Relaxed structures: ZrAuGa

The crystal structure of ZrAuGa was changed from F-43m to P63/mmc or P63mc. The composition was held, and the atoms and the lattice relaxed within each structure's symmetry.

ZrAuGa (F-43m), relaxed in rSCAN (GPAW):
{"group": "F-43m", "cell": {"a": 6.263}, "sites": [["Au", "4c", 0.25, 0.25, 0.25], ["Ga", "4b", 0, 0, 0.5], ["Zr", "4a", 0, 0, 0]]}

ZrAuGa (F-43m), relaxed in SCAN+rVV10 (VASP):
{"group": "F-43m", "cell": {"a": 6.212}, "sites": [["Au", "4c", 0.25, 0.25, 0.25], ["Ga", "4b", 0, 0, 0.5], ["Zr", "4a", 0, 0, 0]]}

ZrAuGa (P63/mmc), unstable to distortion according to a learned potential, relaxed in LDA (GPAW):
{"group": "P6_3/mmc", "cell": {"a": 4.432, "c": 6.105}, "sites": [["Au", "2c", "1/3", "2/3", 0.25], ["Ga", "2d", "1/3", "2/3", 0.75], ["Zr", "2a", 0, 0, 0]]}

ZrAuGa (P63/mmc), unstable to distortion according to a learned potential, relaxed in rSCAN (GPAW):
{"group": "P6_3/mmc", "cell": {"a": 4.469, "c": 6.309}, "sites": [["Au", "2c", "1/3", "2/3", 0.25], ["Ga", "2d", "1/3", "2/3", 0.75], ["Zr", "2a", 0, 0, 0]]}

ZrAuGa (P63/mmc), unstable to distortion according to a learned potential, relaxed in SCAN+rVV10 (VASP):
{"group": "P6_3/mmc", "cell": {"a": 4.369, "c": 6.441}, "sites": [["Au", "2c", "1/3", "2/3", 0.25], ["Ga", "2d", "1/3", "2/3", 0.75], ["Zr", "2a", 0, 0, 0]]}

ZrAuGa (P63mc), relaxed in LDA (GPAW):
{"group": "P6_3mc", "cell": {"a": 4.332, "c": 6.553}, "sites": [["Au", "2b", "1/3", "2/3", 0.1938], ["Ga", "2b", "1/3", "2/3", 0.7773], ["Zr", "2a", 0, 0, 0.4996]]}

ZrAuGa (P63mc), relaxed in rSCAN (GPAW):
{"group": "P6_3mc", "cell": {"a": 4.383, "c": 6.695}, "sites": [["Au", "2b", "1/3", "2/3", 0.1919], ["Ga", "2b", "1/3", "2/3", 0.7787], ["Zr", "2a", 0, 0, 0]]}

ZrAuGa (P63mc), relaxed in SCAN+rVV10 (VASP):
{"group": "P6_3mc", "cell": {"a": 4.324, "c": 6.687}, "sites": [["Au", "2b", "1/3", "2/3", 0.1917], ["Ga", "2b", "1/3", "2/3", 0.7787], ["Zr", "2a", 0, 0, 0.0003]]}
